Relaxed structures: Nb2WMo2

Films of Nb2WMo2 with (110) faces were cut to different thicknesses. Each has the bulk's composition, and bare surfaces. Indices refer to the conventional cell of the ordered crystal (C2/m). The in-plane lattice was held at the bulk's, and all atoms relaxed.

The (110) surface of Nb2WMo2 (C2/m), 4.2 Å film, relaxed in PBEsol (Quantum ESPRESSO):
5
Lattice="2.7611 -0.0002 0 -0.9216 6.8819 0 0 0 16.4161" pbc="T T F"
Mo 1.034 1.147 6.808
Nb 0.048 3.727 7.337
W 1.84 6.149 8.208
Nb 1.791 1.69 9.079
Mo 0.806 4.27 9.608

The (110) surface of Nb2WMo2 (C2/m), 8.5 Å film, relaxed in PBEsol (Quantum ESPRESSO):
10
Lattice="2.7611 -0.0002 0 -0.9216 6.8819 0 0 0 20.6574" pbc="T T F"
Mo 0.986 1.188 6.734
Nb 0.072 3.744 7.345
W 1.843 6.148 8.232
Nb 1.826 1.714 9.054
Mo 0.911 4.23 9.867
Mo 0.007 6.604 10.791
Nb 0.014 2.238 11.603
W 1.836 4.686 12.426
Nb 1.768 0.208 13.313
Mo 0.853 2.764 13.924

The (110) surface of Nb2WMo2 (C2/m), 12.7 Å film, relaxed in PBEsol (Quantum ESPRESSO):
15
Lattice="2.7611 -0.0002 0 -0.9216 6.8819 0 0 0 24.8988" pbc="T T F"
Mo 0.988 1.21 6.725
Nb 0.087 3.752 7.34
W 1.857 6.149 8.213
Nb 1.827 1.723 9.052
Mo 0.917 4.225 9.883
Mo 0.012 6.61 10.751
Nb 0.009 2.259 11.61
W 1.84 4.685 12.449
Nb 1.831 0.228 13.288
Mo 0.906 2.759 14.147
Mo 0.001 5.144 15.016
Nb 0.012 0.764 15.846
W 1.822 3.22 16.685
Nb 0.831 5.617 17.559
Mo 0.852 1.277 18.174
